Relaxed structures: CuZn

In strained CuZn, one Zn atom in 16 was replaced by Na or Hf. All runs used one cell of 32 atoms, in which the atoms and the lattice normal to the strained plane relaxed.

CuZn (R-3m), under +1.5% of biaxial strain in the (111) plane, relaxed in PBEsol (VASP):
{"group": "R-3m", "cell": {"a": 4.182, "c": 5.005}, "sites": [["Cu", "3a", 0, 0, 0], ["Zn", "3b", 0, 0, 0.5]]}

Na substituting for Zn in CuZn (R-3m), under +1.5% of biaxial strain in the (111) plane, 1 in 16, relaxed in PBEsol (VASP):
{"group": "R-3m", "cell": {"a": 8.363, "c": 20.202}, "sites": [["Cu", "6c", 0, 0, 0.1302], ["Cu", "6c", 0, 0, 0.3754], ["Cu", "18h", 0.0003, 0.5002, 0.1251], ["Cu", "18h", 0.0135, 0.5068, 0.3765], ["Na", "3a", 0, 0, 0], ["Zn", "3b", 0, 0, 0.5], ["Zn", "6c", 0, 0, 0.2505], ["Zn", "9d", 0, 0.5, 0.5], ["Zn", "9e", 0, 0.5, 0], ["Zn", "18h", 0.0003, 0.5001, 0.7499]]}

Hf substituting for Zn in CuZn (R-3m), under +1.5% of biaxial strain in the (111) plane, 1 in 16, relaxed in PBEsol (VASP):
{"group": "R-3m", "cell": {"a": 8.363, "c": 20.279}, "sites": [["Cu", "6c", 0, 0, 0.1298], ["Cu", "6c", 0, 0, 0.3755], ["Cu", "18h", 0.0005, 0.5002, 0.1251], ["Cu", "18h", 0.0118, 0.5059, 0.3763], ["Hf", "3a", 0, 0, 0], ["Zn", "3b", 0, 0, 0.5], ["Zn", "6c", 0, 0, 0.2505], ["Zn", "9d", 0, 0.5, 0.5], ["Zn", "9e", 0, 0.5, 0], ["Zn", "18h", 0.0002, 0.5001, 0.75]]}
